Relaxed structures: GaBNSb

In GaBNSb, one B atom in 7 was replaced by Si or Zn. All runs used one cell of 28 atoms, in which the atoms and the lattice relaxed.

Si substituting for B in GaBNSb (R3m), 1 in 7, relaxed in rev-vdW-DF2 (VASP):
{"group": "R3", "cell": {"a": 9.4, "c": 17.571}, "sites": [["B", "9b", 0.0428, 0.8097, 0.9288], ["B", "9b", 0.1413, 0.4322, 0.2615], ["Ga", "3a", 0, 0, 0.8057], ["Ga", "9b", 0.0475, 0.8093, 0.4749], ["Ga", "9b", 0.1379, 0.4219, 0.8028], ["N", "3a", 0, 0, 0.1632], ["N", "9b", 0.0457, 0.8094, 0.8411], ["N", "9b", 0.1439, 0.43, 0.1737], ["Sb", "3a", 0, 0, 0.6507], ["Sb", "9b", 0.0532, 0.7918, 0.3227], ["Sb", "9b", 0.1394, 0.4302, 0.65], ["Si", "3a", 0, 0, 0.2639]]}

Zn substituting for B in GaBNSb (R3m), 1 in 7, relaxed in rev-vdW-DF2 (VASP):
{"group": "R3", "cell": {"a": 9.3, "c": 17.769}, "sites": [["B", "9b", 0.0451, 0.2363, 0.4063], ["B", "9b", 0.1423, 0.7109, 0.7374], ["Ga", "3a", 0, 0, 0.1928], ["Ga", "9b", 0.0476, 0.2377, 0.8646], ["Ga", "9b", 0.1416, 0.7156, 0.1922], ["N", "3a", 0, 0, 0.8491], ["N", "9b", 0.0503, 0.2381, 0.4919], ["N", "9b", 0.1425, 0.7141, 0.8234], ["Sb", "3a", 0, 0, 0.348], ["Sb", "9b", 0.0439, 0.2392, 0.016], ["Sb", "9b", 0.1284, 0.7189, 0.3415], ["Zn", "3a", 0, 0, 0.7401]]}
